Relaxed structures: CdF2

A second layer was laid on a sheet of CdF2, in different stackings. The atoms and the in-plane lattice relaxed, and the threefold axis kept the layers from sliding.

A sheet of CdF2, relaxed in PBE+D3(BJ) (GPAW):
3
Lattice="3.5225 0 0 -1.7613 3.0506 0 0 0 15.4755" pbc="T T F"
F 1.761 1.017 6.726
Cd 0 2.034 7.738
F 0 0 8.749

A sheet of CdF2, relaxed in LDA (SIESTA):
3
Lattice="3.4585 0 0 -1.7293 2.9952 0 0 0 15.4755" pbc="T T F"
F 1.729 0.998 6.759
Cd 0 1.997 7.738
F 0 0 8.716

A sheet of CdF2, two layers, parallel, F over Cd, relaxed in PBE+D3(BJ) (GPAW) (doubtful):
6
Lattice="3.6222 0 0 -1.8111 3.1369 0 0 0 20.0052" pbc="T T F"
F 0 2.091 7.3
Cd 0 0 8.247
F 1.811 1.046 9.156
F 0 0 10.849
Cd 1.811 1.046 11.758
F 0 2.091 12.705

A sheet of CdF2, two layers, parallel, F over Cd, relaxed in LDA (SIESTA):
6
Lattice="3.5749 0 0 -1.7874 3.0959 0 0 0 20.0052" pbc="T T F"
F 0 2.064 7.45
Cd 0 0 8.349
F 1.787 1.032 9.224
F 0 0 10.781
Cd 1.787 1.032 11.657
F 0 2.064 12.555

A sheet of CdF2, two layers, parallel, F over a deeper F, relaxed in PBE+D3(BJ) (GPAW):
6
Lattice="3.5267 0 0 -1.7633 3.0542 0 0 0 20.0052" pbc="T T F"
F 0 2.036 6.848
Cd 0 0 7.856
F 1.763 1.018 8.855
F 0 2.036 11.15
Cd 0 0 12.15
F 1.763 1.018 13.157

A sheet of CdF2, two layers, parallel, F over a deeper F, relaxed in LDA (SIESTA):
6
Lattice="3.4704 0 0 -1.7352 3.0054 0 0 0 20.0052" pbc="T T F"
F 0 2.004 7.151
Cd 0 0 8.122
F 1.735 1.002 9.093
F 0 2.004 10.913
Cd 0 0 11.883
F 1.735 1.002 12.854

A sheet of CdF2, two layers, turned 180°, F over Cd, relaxed in PBE+D3(BJ) (GPAW) (doubtful):
6
Lattice="3.5555 0 0 -1.7778 3.0792 0 0 0 20.0052" pbc="T T F"
F 0 2.053 7.063
Cd 0 0 8.053
F 1.778 1.026 9.017
F 0 0 10.984
Cd 0 2.053 11.954
F 1.778 1.026 12.945

A sheet of CdF2, two layers, turned 180°, F over Cd, relaxed in LDA (SIESTA):
6
Lattice="3.5213 0 0 -1.7606 3.0495 0 0 0 20.0052" pbc="T T F"
F 0 2.033 7.339
Cd 0 0 8.273
F 1.761 1.017 9.202
F 0 0 10.816
Cd 0 2.033 11.724
F 1.761 1.017 12.663

A sheet of CdF2, two layers, turned 180°, F over F, relaxed in PBE+D3(BJ) (GPAW):
6
Lattice="3.5241 0 0 -1.762 3.0519 0 0 0 20.7052" pbc="T T F"
F 0 2.035 6.823
Cd 0 0 7.831
F 1.762 1.017 8.832
F 1.762 1.017 11.873
Cd 0 0 12.875
F 0 2.035 13.882

A sheet of CdF2, two layers, turned 180°, F over F, relaxed in LDA (SIESTA):
6
Lattice="3.4561 0 0 -1.7281 2.9931 0 0 0 20.7052" pbc="T T F"
F 0 1.995 6.995
Cd 0 0 7.975
F 1.728 0.998 8.956
F 1.728 0.998 11.749
Cd 0 0 12.73
F 0 1.995 13.711
